Crystal record: TbCo2Sn2 (P4/nmm)

The starting structure is that of CePd2Sn2 (P4/nmm), with Ce replaced by Tb, and Pd replaced by Co.

Method
VASP relaxed the atoms and the lattice in PBE, with PBE PAW potentials (Co, Sn_d, Tb_3), a 520 eV cutoff, Gaussian smearing of 0.1 eV and 6×6×3 k-points along the computed cell's own vectors. The spins are collinear and spin–orbit coupling is left out, so no moment has an orbital part. An atom's moment is the part within a sphere round it, so the atoms' moments needn't add up to the cell's. In a test, a search of spin orders like the one below ended with antiparallel spins for three in four known antiferromagnets, and with parallel ones for seven in eight ferromagnets.

Computing times, on virtual CPUs of a shared server
Method | k-points | Work | Runs | Total CPU time
PBE (VASP) | 6×6×3 | 1 cell of 10 atoms, relaxed | 5 | 2.8 h
A total includes any relaxation, mostly from another method's geometry, and further runs for band edges, spin states, other properties or references, whose cells and meshes can differ.

The 4f electrons of Tb are frozen in the core, as in Tb³⁺, so no computed moment includes theirs. By Hund's rules the free ion has 9 μB, from spin and orbit together, and a crystal's field can lower that. The PBE formation energy is against the pure elements, each relaxed by the same method, and has no fitted corrections. In a test on known compounds, such values lay typically 0.05 eV per atom from measured enthalpies, and over 0.18 in one case of ten. It doesn't show whether the crystal is stable against other compounds.

Structure
The crystal is tetragonal (P4/nmm). Its 10-atom cell in extended XYZ format, in Å:
10
Lattice="4.332 0 0 0 4.332 0 0 0 10.2827" pbc="T T T"
Co 0 0 0
Co 2.166 2.166 0
Co 0 2.166 6.497
Co 2.166 0 3.786
Sn 0 0 5.141
Sn 2.166 2.166 5.141
Sn 0 2.166 8.959
Sn 2.166 0 1.324
Tb 0 2.166 2.51
Tb 2.166 0 7.773

Spin moments in μB, without the 4f electrons of Tb, in the same order of atoms:
PBE: 0.03 0.03 0.00 0.00 0.00 0.00 0.00 0.00 0.00 0.00

Results
Property | Method and value
Net spin moment of the 10-atom cell, without the 4f electrons of Tb | PBE gives 0.08 μB
Formation energy | PBE gives −0.277 eV/atom
Volume | PBE gives 19.30 Å³ per atom

In PBE the state given has no atom with a moment of 0.1 μB or more, and no gap or one of under 0.1 eV. Its spins started with sizes of 2.5 μB on Co. The crystal was first relaxed from a start with parallel spins, and two other patterns of signs were then tried at that geometry. The first state is the one given. The nearest other had antiparallel spins that cancel, and lay within 1 meV per atom of Co of it, above or below. So small a difference leaves the true order open. The relaxation kept the symmetry of the atoms and their starting spins. Any distortions of under 0.02 Å were then averaged out.